Relaxed structures: PbSiCSn

In PbSiCSn, every Pb atom was replaced by Zr, Nb or Ta. Each began in the structure of PbSiCSn, and the atoms and the lattice relaxed within its symmetry.

ZrSiCSn (P3m1), unstable to distortion according to a learned potential, relaxed in rev-vdW-DF2 (Quantum ESPRESSO):
{"group": "P3m1", "cell": {"a": 3.226, "c": 23.942}, "sites": [["C", "1b", "1/3", "2/3", 0.3033], ["C", "1c", "2/3", "1/3", 0.1725], ["C", "1c", "2/3", "1/3", 0.4077], ["Si", "1b", "1/3", "2/3", 0.4353], ["Si", "1c", "2/3", "1/3", 0.3285], ["Si", "1c", "2/3", "1/3", 0.6469], ["Sn", "1b", "1/3", "2/3", 0.2114], ["Sn", "1b", "1/3", "2/3", 0.8634], ["Sn", "1c", "2/3", "1/3", 0.0836], ["Zr", "1b", "1/3", "2/3", 0.5543], ["Zr", "1b", "1/3", "2/3", 0.9848], ["Zr", "1c", "2/3", "1/3", 0.7583]]}

NbSiCSn (P3m1), unstable to distortion according to a learned potential, relaxed in rev-vdW-DF2 (Quantum ESPRESSO):
{"group": "P3m1", "cell": {"a": 3.152, "c": 23.244}, "sites": [["C", "1b", "1/3", "2/3", 0.3051], ["C", "1c", "2/3", "1/3", 0.1687], ["C", "1c", "2/3", "1/3", 0.4132], ["Nb", "1b", "1/3", "2/3", 0.5579], ["Nb", "1b", "1/3", "2/3", 0.9802], ["Nb", "1c", "2/3", "1/3", 0.7563], ["Si", "1b", "1/3", "2/3", 0.4421], ["Si", "1c", "2/3", "1/3", 0.3318], ["Si", "1c", "2/3", "1/3", 0.6471], ["Sn", "1b", "1/3", "2/3", 0.2107], ["Sn", "1b", "1/3", "2/3", 0.8594], ["Sn", "1c", "2/3", "1/3", 0.0775]]}

ZrSiCSn (P3m1), held on the lattice of PbSiCSn, relaxed in rev-vdW-DF2 (Quantum ESPRESSO):
{"group": "P3m1", "cell": {"a": 3.28, "c": 26.022}, "sites": [["C", "1b", "1/3", "2/3", 0.3078], ["C", "1c", "2/3", "1/3", 0.1863], ["C", "1c", "2/3", "1/3", 0.4051], ["Si", "1b", "1/3", "2/3", 0.4308], ["Si", "1c", "2/3", "1/3", 0.3313], ["Si", "1c", "2/3", "1/3", 0.6316], ["Sn", "1b", "1/3", "2/3", 0.2217], ["Sn", "1b", "1/3", "2/3", 0.8394], ["Sn", "1c", "2/3", "1/3", 0.1031], ["Zr", "1b", "1/3", "2/3", 0.0123], ["Zr", "1b", "1/3", "2/3", 0.544], ["Zr", "1c", "2/3", "1/3", 0.7366]]}
